Relaxed structures: ZrZnAl2

In ZrZnAl2, a fraction x of the Al atoms was replaced by In. Every composition used one cell of 8 atoms with 4 of these sites, and the atoms and the lattice relaxed.

ZrZnAl2 (P4/mmm), relaxed in optPBE-vdW (VASP):
{"group": "P4/mmm", "cell": {"a": 4.113, "c": 4.058}, "sites": [["Al", "2e", 0, 0.5, 0.5], ["Zn", "1c", 0.5, 0.5, 0], ["Zr", "1a", 0, 0, 0]]}

Zr2Zn2Al3In (Fmmm), relaxed in PBEsol (our DFT code):
{"group": "Fmmm", "cell": {"a": 8.152, "b": 8.163, "c": 8.29}, "sites": [["Al", "4a", 0, 0, 0], ["Al", "8c", 0, 0.25, 0.25], ["In", "4b", 0, 0, 0.5], ["Zn", "8e", 0.25, 0.25, 0], ["Zr", "8d", 0.25, 0, 0.25]]}

Zr2Zn2Al3In (Fmmm), relaxed in HSE06 (our DFT code):
{"group": "Fmmm", "cell": {"a": 8.205, "b": 8.228, "c": 8.373}, "sites": [["Al", "4a", 0, 0, 0], ["Al", "8c", 0, 0.25, 0.25], ["In", "4b", 0, 0, 0.5], ["Zn", "8e", 0.25, 0.25, 0], ["Zr", "8d", 0.25, 0, 0.25]]}

ZrZnAlIn (Pmmm), relaxed in optPBE-vdW (VASP):
{"group": "Pmmm", "cell": {"a": 4.176, "b": 4.209, "c": 4.305}, "sites": [["Al", "1f", 0.5, 0.5, 0], ["In", "1g", 0, 0.5, 0.5], ["Zn", "1d", 0.5, 0, 0.5], ["Zr", "1a", 0, 0, 0]]}

Zr2Zn2AlIn3 (Fmmm), relaxed in PBEsol (our DFT code):
{"group": "Fmmm", "cell": {"a": 8.398, "b": 8.399, "c": 8.509}, "sites": [["Al", "4a", 0, 0, 0], ["In", "4b", 0, 0, 0.5], ["In", "8d", 0.25, 0, 0.25], ["Zn", "8c", 0, 0.25, 0.25], ["Zr", "8e", 0.25, 0.25, 0]]}

Zr2Zn2AlIn3 (Fmmm), relaxed in HSE06 (our DFT code):
{"group": "Fmmm", "cell": {"a": 8.459, "b": 8.483, "c": 8.601}, "sites": [["Al", "4a", 0, 0, 0], ["In", "4b", 0, 0, 0.5], ["In", "8c", 0, 0.25, 0.25], ["Zn", "8d", 0.25, 0, 0.25], ["Zr", "8e", 0.25, 0.25, 0]]}
